Computed properties of WTiSi2 (Imm2)

The starting structure is that of TiSi (Pmm2), with 1/2 of the Ti replaced by W in one ordered arrangement.

How was it computed?
PBEsol: plane-wave DFT (Quantum ESPRESSO), gave the structure
MACE-MPA-0: machine-learned potential, relaxed for itself

Computing times, on virtual CPUs of a shared server
Method | k-points | One run
PBEsol (Quantum ESPRESSO) | 15×15×15 | 4.3 min on 8 CPUs
MACE-MPA-0 | n/a | under 1 s on 1 CPU
One run is the wall time to compute the 4-atom cell from scratch, at fixed geometry with those k-points, plus any analysis of its bands, orbitals and charges, which differs between methods.

The density of states is a broadened average over interpolated bands, and can be 20% or more from the value at the Fermi level itself. The Fermi velocity is from interpolated bands, which at times puts it 10 to 20% too low.

Where are the atoms?
The crystal is orthorhombic, Imm2 (No. 44), with a = 3.085 Å, b = 7.837 Å, c = 4.766 Å. Its sites are Si 4d (0, 0.245, 0.622); Ti 2a (0, 0, 0.982); W 2b (1/2, 0, 0.476).

What is known of its stability?
At 0 K, MACE-MPA-0 finds it unstable, with imaginary vibration at the zone centre (down to 130i cm⁻¹).

What does the calculation predict?
Method | Formation energy (eV/atom) | Volume per atom (Å³) | Density of states at E_F (states/eV per atom) | Mean Fermi velocity (10⁵ m/s)
PBEsol | −0.378 | 14.41 | 0.36 | 5.3
MACE-MPA-0 | −0.265 | 14.51 | n/a | n/a

It has no band gap in PBEsol, and the states at the Fermi level are mainly Ti d and W d.